Relaxed structures: AgZn4In

One point defect at a time was put into AgZn4In: In-on-Zn antisite; In vacancy. The perfect cell has 24 atoms. Its lattice was held, and the atoms relaxed.

AgZn4In (F-43m), relaxed in r2SCAN:
{"group": "F-43m", "cell": {"a": 7.321}, "sites": [["Ag", "4a", 0, 0, 0], ["In", "4c", 0.25, 0.25, 0.25], ["Zn", "16e", 0.1256, 0.1256, 0.6256]]}

AgZn4In (F-43m), relaxed in PBEsol:
{"group": "F-43m", "cell": {"a": 7.277}, "sites": [["Ag", "4a", 0, 0, 0], ["In", "4c", 0.25, 0.25, 0.25], ["Zn", "16e", 0.1256, 0.1256, 0.6256]]}

AgZn4In (F-43m), relaxed in r2SCAN+SOC:
{"group": "F-43m", "cell": {"a": 7.319}, "sites": [["Ag", "4a", 0, 0, 0], ["In", "4c", 0.25, 0.25, 0.25], ["Zn", "16e", 0.1255, 0.1255, 0.6256]]}

A neutral In-on-Zn antisite in AgZn4In (F-43m), 24-atom cell, relaxed in r2SCAN:
{"group": "R3m", "cell": {"a": 10.354, "c": 12.681}, "sites": [["Ag", "3a", 0, 0, 0.9946], ["Ag", "9b", 0.1731, 0.3461, 0.3356], ["In", "3a", 0, 0, 0.3721], ["In", "3a", 0, 0, 0.7559], ["In", "9b", 0.0061, 0.5031, 0.7495], ["Zn", "9b", 0.0038, 0.5019, 0.3745], ["Zn", "9b", 0.0846, 0.1692, 0.5488], ["Zn", "9b", 0.1674, 0.0837, 0.1975], ["Zn", "18c", 0.0828, 0.4152, 0.5433]]}

A neutral In-on-Zn antisite in AgZn4In (F-43m), 24-atom cell, relaxed in PBEsol:
{"group": "R3m", "cell": {"a": 10.292, "c": 12.605}, "sites": [["Ag", "3a", 0, 0, 0.9948], ["Ag", "9b", 0.1727, 0.3454, 0.3354], ["In", "3a", 0, 0, 0.3718], ["In", "3a", 0, 0, 0.7561], ["In", "9b", 0.0056, 0.5028, 0.7494], ["Zn", "9b", 0.0044, 0.5022, 0.3746], ["Zn", "9b", 0.0845, 0.169, 0.5488], ["Zn", "9b", 0.1673, 0.0836, 0.1972], ["Zn", "18c", 0.0828, 0.4151, 0.5435]]}

A neutral In-on-Zn antisite in AgZn4In (F-43m), 24-atom cell, relaxed in r2SCAN+SOC:
{"group": "R3m", "cell": {"a": 10.351, "c": 12.677}, "sites": [["Ag", "3a", 0, 0, 0.9945], ["Ag", "9b", 0.1732, 0.3465, 0.3357], ["In", "3a", 0, 0, 0.3721], ["In", "3a", 0, 0, 0.7559], ["In", "9b", 0.0061, 0.503, 0.7495], ["Zn", "9b", 0.0039, 0.5019, 0.3745], ["Zn", "9b", 0.0846, 0.1692, 0.5487], ["Zn", "9b", 0.1674, 0.0837, 0.1974], ["Zn", "18c", 0.0827, 0.4152, 0.5433]]}

A neutral In vacancy in AgZn4In (F-43m), 24-atom cell, relaxed in r2SCAN:
{"group": "P-43m", "cell": {"a": 7.321}, "sites": [["Ag", "4e", 0.2381, 0.2381, 0.7619], ["In", "3c", 0, 0.5, 0.5], ["Zn", "4e", 0.374, 0.374, 0.374], ["Zn", "12i", 0.1205, 0.1205, 0.3681]]}

A neutral In vacancy in AgZn4In (F-43m), 24-atom cell, relaxed in PBEsol:
{"group": "P-43m", "cell": {"a": 7.277}, "sites": [["Ag", "4e", 0.2421, 0.2421, 0.7579], ["In", "3c", 0, 0.5, 0.5], ["Zn", "4e", 0.374, 0.374, 0.374], ["Zn", "12i", 0.1202, 0.1202, 0.3675]]}

A neutral In vacancy in AgZn4In (F-43m), 24-atom cell, relaxed in r2SCAN+SOC:
{"group": "P-43m", "cell": {"a": 7.319}, "sites": [["Ag", "4e", 0.2385, 0.2385, 0.7615], ["In", "3c", 0, 0.5, 0.5], ["Zn", "4e", 0.374, 0.374, 0.374], ["Zn", "12i", 0.1205, 0.1205, 0.368]]}
